Relaxed structures: TiVO4

Biaxial strain was applied to TiVO4 in the (110) plane. Positive strain is tensile. The atoms and the rest of the lattice relaxed, so that the only stress is the imposed one.

TiVO4 (I-4m2), -2.4% biaxial strain in the (110) plane, spin-polarized, relaxed in PBEsol (Quantum ESPRESSO):
{"group": "F222", "cell": {"a": 5.167, "b": 5.425, "c": 9.138}, "sites": [["O", "8g", 0, 0, 0.2091], ["O", "8h", 0.25, 0.25, 0.0322], ["Ti", "4c", 0.25, 0.25, 0.25], ["V", "4a", 0, 0, 0]]}

TiVO4 (I-4m2), -1.2% biaxial strain in the (110) plane, spin-polarized, relaxed in PBEsol (Quantum ESPRESSO):
{"group": "F222", "cell": {"a": 5.23, "b": 5.36, "c": 9.25}, "sites": [["O", "8g", 0, 0, 0.2073], ["O", "8h", 0.25, 0.25, 0.034], ["Ti", "4c", 0.25, 0.25, 0.25], ["V", "4a", 0, 0, 0]]}

TiVO4 (I-4m2), +1.2% biaxial strain in the (110) plane, spin-polarized, relaxed in PBEsol (Quantum ESPRESSO):
{"group": "F222", "cell": {"a": 5.228, "b": 5.357, "c": 9.475}, "sites": [["O", "8g", 0, 0, 0.2041], ["O", "8h", 0.25, 0.25, 0.5378], ["Ti", "4d", 0.25, 0.25, 0.75], ["V", "4a", 0, 0, 0]]}

TiVO4 (I-4m2), +2.4% biaxial strain in the (110) plane, spin-polarized, relaxed in PBEsol (Quantum ESPRESSO):
{"group": "F222", "cell": {"a": 5.16, "b": 5.421, "c": 9.587}, "sites": [["O", "8g", 0, 0, 0.2025], ["O", "8h", 0.25, 0.25, 0.5397], ["Ti", "4d", 0.25, 0.25, 0.75], ["V", "4a", 0, 0, 0]]}

TiVO4 (I-4m2), +2.4% biaxial strain in the (110) plane, other dimensions held, spin-polarized, relaxed in PBEsol (Quantum ESPRESSO):
{"group": "F222", "cell": {"a": 5.294, "b": 5.421, "c": 9.587}, "sites": [["O", "8g", 0, 0, 0.2027], ["O", "8h", 0.25, 0.25, 0.5399], ["Ti", "4d", 0.25, 0.25, 0.75], ["V", "4a", 0, 0, 0]]}
